Relaxed structures: ZrIrCoZn

In ZrIrCoZn, one Ir atom in 8 was replaced by Mn, Fe or Pt. All runs used one cell of 32 atoms, in which the atoms and the lattice relaxed.

ZrIrCoZn (F-43m), relaxed in PBEsol:
{"group": "F-43m", "cell": {"a": 6.137}, "sites": [["Co", "4d", 0.25, 0.25, 0.75], ["Ir", "4c", 0.25, 0.25, 0.25], ["Zn", "4b", 0, 0, 0.5], ["Zr", "4a", 0, 0, 0]]}

ZrIrCoZn (F-43m), relaxed in r2SCAN+rVV10 (doubtful: a missing or small moment may come from starting with too little spin, or none):
{"group": "F-43m", "cell": {"a": 6.153}, "sites": [["Co", "4d", 0.25, 0.25, 0.75], ["Ir", "4c", 0.25, 0.25, 0.25], ["Zn", "4b", 0, 0, 0.5], ["Zr", "4a", 0, 0, 0]]}

Mn substituting for Ir in ZrIrCoZn (F-43m), 1 in 8, spin-polarized, relaxed in r2SCAN (doubtful: the cells may be in different spin or electronic states, so their differences needn't come from the stated change):
{"group": "F-43m", "cell": {"a": 12.408}, "sites": [["Co", "4c", 0.25, 0.25, 0.25], ["Co", "4d", 0.25, 0.25, 0.75], ["Co", "24f", 0, 0, 0.247], ["Ir", "4b", 0, 0, 0.5], ["Ir", "24g", 0.0005, 0.25, 0.75], ["Mn", "4a", 0, 0, 0], ["Zn", "16e", 0.1247, 0.1247, 0.3753], ["Zn", "16e", 0.1249, 0.1249, 0.8751], ["Zr", "16e", 0.1247, 0.1247, 0.6247], ["Zr", "16e", 0.1265, 0.1265, 0.1265]]}

Mn substituting for Ir in ZrIrCoZn (F-43m), 1 in 8, spin-polarized, relaxed in PBEsol:
{"group": "F-43m", "cell": {"a": 12.244}, "sites": [["Co", "4c", 0.25, 0.25, 0.25], ["Co", "4d", 0.25, 0.25, 0.75], ["Co", "24f", 0, 0, 0.2492], ["Ir", "4b", 0, 0, 0.5], ["Ir", "24g", 0.0001, 0.25, 0.75], ["Mn", "4a", 0, 0, 0], ["Zn", "16e", 0.123, 0.123, 0.877], ["Zn", "16e", 0.1251, 0.1251, 0.3749], ["Zr", "16e", 0.1234, 0.1234, 0.1234], ["Zr", "16e", 0.1251, 0.1251, 0.6251]]}

Mn substituting for Ir in ZrIrCoZn (F-43m), 1 in 8, spin-polarized, relaxed in r2SCAN+rVV10 (doubtful: the cells may be in different spin or electronic states, so their differences needn't come from the stated change):
{"group": "F-43m", "cell": {"a": 12.36}, "sites": [["Co", "4c", 0.25, 0.25, 0.25], ["Co", "4d", 0.25, 0.25, 0.75], ["Co", "24f", 0, 0, 0.2472], ["Ir", "4b", 0, 0, 0.5], ["Ir", "24g", 0.0005, 0.25, 0.75], ["Mn", "4a", 0, 0, 0], ["Zn", "16e", 0.1247, 0.1247, 0.3753], ["Zn", "16e", 0.1249, 0.1249, 0.8751], ["Zr", "16e", 0.1247, 0.1247, 0.6247], ["Zr", "16e", 0.1263, 0.1263, 0.1263]]}

Fe substituting for Ir in ZrIrCoZn (F-43m), 1 in 8, relaxed in r2SCAN (doubtful: a missing or small moment may come from starting with too little spin, or none):
{"group": "F-43m", "cell": {"a": 12.301}, "sites": [["Co", "4c", 0.25, 0.25, 0.25], ["Co", "4d", 0.25, 0.25, 0.75], ["Co", "24f", 0, 0, 0.2501], ["Fe", "4a", 0, 0, 0], ["Ir", "4b", 0, 0, 0.5], ["Ir", "24g", 0.0002, 0.25, 0.25], ["Zn", "16e", 0.1223, 0.1223, 0.8777], ["Zn", "16e", 0.1254, 0.1254, 0.3746], ["Zr", "16e", 0.1221, 0.1221, 0.1221], ["Zr", "16e", 0.1253, 0.1253, 0.6253]]}

Fe substituting for Ir in ZrIrCoZn (F-43m), 1 in 8, relaxed in PBEsol:
{"group": "F-43m", "cell": {"a": 12.228}, "sites": [["Co", "4c", 0.25, 0.25, 0.25], ["Co", "4d", 0.25, 0.25, 0.75], ["Co", "24f", 0, 0, 0.2504], ["Fe", "4a", 0, 0, 0], ["Ir", "4b", 0, 0, 0.5], ["Ir", "24g", 0.0003, 0.25, 0.25], ["Zn", "16e", 0.1224, 0.1224, 0.8776], ["Zn", "16e", 0.1255, 0.1255, 0.3745], ["Zr", "16e", 0.1219, 0.1219, 0.1219], ["Zr", "16e", 0.1253, 0.1253, 0.6253]]}

Fe substituting for Ir in ZrIrCoZn (F-43m), 1 in 8, relaxed in r2SCAN+rVV10 (doubtful: a missing or small moment may come from starting with too little spin, or none):
{"group": "F-43m", "cell": {"a": 12.261}, "sites": [["Co", "4c", 0.25, 0.25, 0.25], ["Co", "4d", 0.25, 0.25, 0.75], ["Co", "24f", 0, 0, 0.2502], ["Fe", "4a", 0, 0, 0], ["Ir", "4b", 0, 0, 0.5], ["Ir", "24g", 0.0002, 0.25, 0.25], ["Zn", "16e", 0.1223, 0.1223, 0.8777], ["Zn", "16e", 0.1255, 0.1255, 0.3745], ["Zr", "16e", 0.1221, 0.1221, 0.1221], ["Zr", "16e", 0.1253, 0.1253, 0.6253]]}

Pt substituting for Ir in ZrIrCoZn (F-43m), 1 in 8, spin-polarized, relaxed in r2SCAN (doubtful: the cells may be in different spin or electronic states, so their differences needn't come from the stated change):
{"group": "F-43m", "cell": {"a": 12.427}, "sites": [["Co", "4c", 0.25, 0.25, 0.25], ["Co", "4d", 0.25, 0.25, 0.75], ["Co", "24f", 0, 0, 0.2505], ["Ir", "4b", 0, 0, 0.5], ["Ir", "24g", 0.0001, 0.25, 0.25], ["Pt", "4a", 0, 0, 0], ["Zn", "16e", 0.1248, 0.1248, 0.3752], ["Zn", "16e", 0.1258, 0.1258, 0.8742], ["Zr", "16e", 0.1248, 0.1248, 0.6248], ["Zr", "16e", 0.126, 0.126, 0.126]]}

Pt substituting for Ir in ZrIrCoZn (F-43m), 1 in 8, spin-polarized, relaxed in PBEsol:
{"group": "F-43m", "cell": {"a": 12.288}, "sites": [["Co", "4c", 0.25, 0.25, 0.25], ["Co", "4d", 0.25, 0.25, 0.75], ["Co", "24f", 0, 0, 0.2505], ["Ir", "4b", 0, 0, 0.5], ["Ir", "24g", 0.0001, 0.25, 0.25], ["Pt", "4a", 0, 0, 0], ["Zn", "16e", 0.1249, 0.1249, 0.3751], ["Zn", "16e", 0.1258, 0.1258, 0.8742], ["Zr", "16e", 0.1248, 0.1248, 0.6248], ["Zr", "16e", 0.1258, 0.1258, 0.1258]]}

Pt substituting for Ir in ZrIrCoZn (F-43m), 1 in 8, spin-polarized, relaxed in r2SCAN+rVV10 (doubtful: the cells may be in different spin or electronic states, so their differences needn't come from the stated change):
{"group": "F-43m", "cell": {"a": 12.382}, "sites": [["Co", "4c", 0.25, 0.25, 0.25], ["Co", "4d", 0.25, 0.25, 0.75], ["Co", "24f", 0, 0, 0.2505], ["Ir", "4b", 0, 0, 0.5], ["Ir", "24g", 0.0001, 0.25, 0.25], ["Pt", "4a", 0, 0, 0], ["Zn", "16e", 0.1248, 0.1248, 0.3752], ["Zn", "16e", 0.1258, 0.1258, 0.8742], ["Zr", "16e", 0.1248, 0.1248, 0.6248], ["Zr", "16e", 0.1259, 0.1259, 0.1259]]}
